Relaxed structures: BaAgP

In BaAgP, every Ag atom was replaced by In or Hg. Each began in the structure of BaAgP, and the atoms and the lattice relaxed within its symmetry.

BaAgP (P63/mmc), relaxed in PBEsol (VASP):
{"group": "P6_3/mmc", "cell": {"a": 4.428, "c": 8.842}, "sites": [["Ag", "2c", "1/3", "2/3", 0.25], ["Ba", "2a", 0, 0, 0], ["P", "2d", "1/3", "2/3", 0.75]]}

BaAgP (P63/mmc), relaxed in optPBE-vdW (VASP):
{"group": "P6_3/mmc", "cell": {"a": 4.549, "c": 8.931}, "sites": [["Ag", "2c", "1/3", "2/3", 0.25], ["Ba", "2a", 0, 0, 0], ["P", "2d", "1/3", "2/3", 0.75]]}

BaAgP (P63/mmc), relaxed in r2SCAN (GPAW):
{"group": "P6_3/mmc", "cell": {"a": 4.512, "c": 8.981}, "sites": [["Ag", "2c", "1/3", "2/3", 0.25], ["Ba", "2a", 0, 0, 0], ["P", "2d", "1/3", "2/3", 0.75]]}

BaInP (P63/mmc), unstable to distortion according to a learned potential, relaxed in optPBE-vdW (VASP):
{"group": "P6_3/mmc", "cell": {"a": 4.748, "c": 9.463}, "sites": [["Ba", "2a", 0, 0, 0], ["In", "2c", "1/3", "2/3", 0.25], ["P", "2d", "1/3", "2/3", 0.75]]}

BaInP (P63/mmc), unstable to distortion according to a learned potential, relaxed in r2SCAN (GPAW):
{"group": "P6_3/mmc", "cell": {"a": 4.649, "c": 9.639}, "sites": [["Ba", "2a", 0, 0, 0], ["In", "2c", "1/3", "2/3", 0.25], ["P", "2d", "1/3", "2/3", 0.75]]}

BaInP (P63/mmc), unstable to distortion according to a learned potential, relaxed in LDA (SIESTA):
{"group": "P6_3/mmc", "cell": {"a": 4.583, "c": 9.187}, "sites": [["Ba", "2a", 0, 0, 0], ["In", "2c", "1/3", "2/3", 0.25], ["P", "2d", "1/3", "2/3", 0.75]]}

BaHgP (P63/mmc), unstable to distortion according to a learned potential, relaxed in LDA (SIESTA):
{"group": "P6_3/mmc", "cell": {"a": 4.436, "c": 9.008}, "sites": [["Ba", "2a", 0, 0, 0], ["Hg", "2c", "1/3", "2/3", 0.25], ["P", "2d", "1/3", "2/3", 0.75]]}

BaInP (P63/mmc), held on the lattice of BaAgP, relaxed in PBEsol (VASP):
{"group": "P6_3/mmc", "cell": {"a": 4.429, "c": 8.836}, "sites": [["Ba", "2a", 0, 0, 0], ["In", "2c", "1/3", "2/3", 0.25], ["P", "2d", "1/3", "2/3", 0.75]]}

BaInP (P63/mmc), held on the lattice of BaAgP, relaxed in optPBE-vdW (VASP):
{"group": "P6_3/mmc", "cell": {"a": 4.549, "c": 8.928}, "sites": [["Ba", "2a", 0, 0, 0], ["In", "2c", "1/3", "2/3", 0.25], ["P", "2d", "1/3", "2/3", 0.75]]}

BaInP (P63/mmc), held on the lattice of BaAgP, relaxed in r2SCAN (GPAW):
{"group": "P6_3/mmc", "cell": {"a": 4.512, "c": 8.978}, "sites": [["Ba", "2a", 0, 0, 0], ["In", "2c", "1/3", "2/3", 0.25], ["P", "2d", "1/3", "2/3", 0.75]]}

BaInP (P63/mmc), held on the lattice of BaAgP, relaxed in LDA (SIESTA):
{"group": "P6_3/mmc", "cell": {"a": 4.398, "c": 8.753}, "sites": [["Ba", "2a", 0, 0, 0], ["In", "2c", "1/3", "2/3", 0.25], ["P", "2d", "1/3", "2/3", 0.75]]}
